Relaxed structures: Mg2SnO4

In Mg2SnO4, one Mg atom in 8 (4-fold site) was replaced by Al, Cu or Ga. All runs used one cell of 28 atoms, in which the atoms and the lattice relaxed.

Al substituting for Mg (4-fold site) in Mg2SnO4 (Imma), 1 in 8, relaxed in PBE (VASP):
28
Lattice="-6.131 0 0 0 -6.2775 0 0 0 8.6819" pbc="T T T"
Sn -3.066 -3.137 0.021
Sn -3.066 -0.002 0.021
O -4.509 -4.708 0.054
O -1.622 -4.708 0.054
O -4.66 -1.569 0.056
O -1.471 -1.569 0.056
Al 0 -1.569 1.181
O -3.066 -6.159 2.09
Mg -4.573 -4.708 2.147
Mg -1.558 -4.708 2.147
O -3.066 -3.257 2.09
O 0 -3.119 2.185
O 0 -0.019 2.185
Mg -3.066 -1.569 3.17
O -4.707 -4.708 4.234
O -1.424 -4.708 4.234
Sn 0 -3.127 4.339
Sn 0 -0.012 4.339
O -4.689 -1.569 4.38
O -1.442 -1.569 4.38
Mg -3.066 -4.708 5.512
O 0 -3.032 6.399
O 0 -0.106 6.399
Mg -4.614 -1.569 6.524
Mg -1.517 -1.569 6.524
O -3.066 -3.003 6.633
O -3.066 -0.136 6.633
Mg 0 -4.708 7.515

Cu substituting for Mg (4-fold site) in Mg2SnO4 (Imma), 1 in 8, spin-polarized, relaxed in PBE (VASP):
28
Lattice="-6.1115 0 0 0 -6.2886 0 0 0 8.6979" pbc="T T T"
Sn -3.056 -6.285 0.002
O -4.488 -4.716 0.035
O -1.623 -4.716 0.035
Sn -3.056 -3.148 0.002
Cu 0 -1.572 1.221
O -3.056 -6.167 2.055
O -3.056 -3.266 2.055
Mg -4.568 -4.716 2.171
Mg -1.544 -4.716 2.171
O 0 -6.155 2.291
O 0 -3.278 2.291
Mg -3.056 -1.572 3.13
O -4.675 -4.716 4.31
O -1.437 -4.716 4.31
Sn 0 -3.143 4.355
O -4.676 -1.572 4.38
O -1.435 -1.572 4.38
Sn 0 -0.001 4.355
Mg -3.056 -4.716 5.549
O 0 -3.032 6.404
O 0 -0.113 6.404
Mg -4.585 -1.572 6.524
Mg -1.526 -1.572 6.524
O -3.056 -3.029 6.643
O -3.056 -0.115 6.643
Mg 0 -4.716 7.514
O -4.488 -1.572 8.66
O -1.624 -1.572 8.66

Ga substituting for Mg (4-fold site) in Mg2SnO4 (Imma), 1 in 8, relaxed in PBE (VASP):
28
Lattice="-6.1518 0 0 0 -6.3024 0 0 0 8.7093" pbc="T T T"
Sn -3.076 -6.291 0.004
O -4.522 -4.727 0.049
O -1.63 -4.727 0.049
Sn -3.076 -3.162 0.004
O -4.585 -1.576 0.01
O -1.567 -1.576 0.01
Ga 0 -1.576 1.192
O -3.076 -6.186 2.076
O -3.076 -3.268 2.076
O 0 -6.243 2.24
Mg -4.583 -4.727 2.169
Mg -1.569 -4.727 2.169
O 0 -3.21 2.24
Mg -3.076 -1.576 3.169
O -4.718 -4.727 4.276
O -1.434 -4.727 4.276
Sn 0 -3.146 4.372
O -4.711 -1.576 4.388
O -1.441 -1.576 4.388
Sn 0 -0.005 4.372
Mg -3.076 -4.727 5.532
O 0 -3.037 6.429
O 0 -0.114 6.429
Mg -4.618 -1.576 6.529
Mg -1.534 -1.576 6.529
O -3.076 -3.024 6.644
O -3.076 -0.127 6.644
Mg 0 -4.727 7.537
